Computed properties of Ag2PbPI (P3m1)

This crystal was modelled from Ag2PbAsI (P3m1; itself made from BaAg2S2 by substitution) by replacing As by P.

We optimised the atoms and lattice with plane-wave rev-vdW-DF2 in VASP, keeping the symmetry. We then ran the hybrid HSE06@PBE (GPAW) on the result. For comparison we relaxed it with r2SCAN+rVV10 (VASP).

Computing times, on virtual CPUs of a shared server
Method | k-points | One run
rev-vdW-DF2 (VASP) | 6×6×3 | not given
r2SCAN+rVV10 (VASP) | 6×6×3 | not given
HSE06@PBE (GPAW) | 4×4×2 | 78 s on 2 CPUs
One run is the wall time to compute the 5-atom cell from scratch, at fixed geometry with those k-points, plus any analysis of its bands, orbitals and charges, which differs between methods.

Spin-orbit coupling is left out of the properties listed below, though the crystal holds I and Pb. The formation energy's elemental references include the I2 molecule and orthorhombic P. In rev-vdW-DF2, the valence edge lies off the points of symmetry and was only roughly located, which at times puts the hole mass 10% or more off.

{"space_group": "P3m1 (No. 156)", "abc_angstrom": [4.365, 4.365, 8.047], "angles": [90, 90, 120], "sites": [["P", "1a", 0, 0, 0.2564], ["Ag", "1b", 0.3333, 0.6667, 0.3412], ["Ag", "1a", 0, 0, 0.561], ["I", "1b", 0.3333, 0.6667, 0.7615], ["Pb", "1c", 0.6667, 0.3333, 0.0799]]}

Band gap (eV): rev-vdW-DF2 gives 0.60, HSE06@PBE gives 1.28, r2SCAN+rVV10 gives 0.92
Formation energy (eV/atom): rev-vdW-DF2 gives −0.145, r2SCAN+rVV10 gives −0.188
Volume per atom (Å³): rev-vdW-DF2 gives 26.56, r2SCAN+rVV10 gives 26.34
Bulk modulus (GPa): rev-vdW-DF2 gives 41
Harmonic-mean electron mass (m_e): rev-vdW-DF2 gives 0.152
Harmonic-mean hole mass (m_e): rev-vdW-DF2 gives 0.33

In rev-vdW-DF2 the gap is indirect; the valence edge is mainly P p and Ag d; the conduction edge is mainly Pb p and Ag s.

At 0 K, rev-vdW-DF2 finds no imaginary vibration at the zone centre.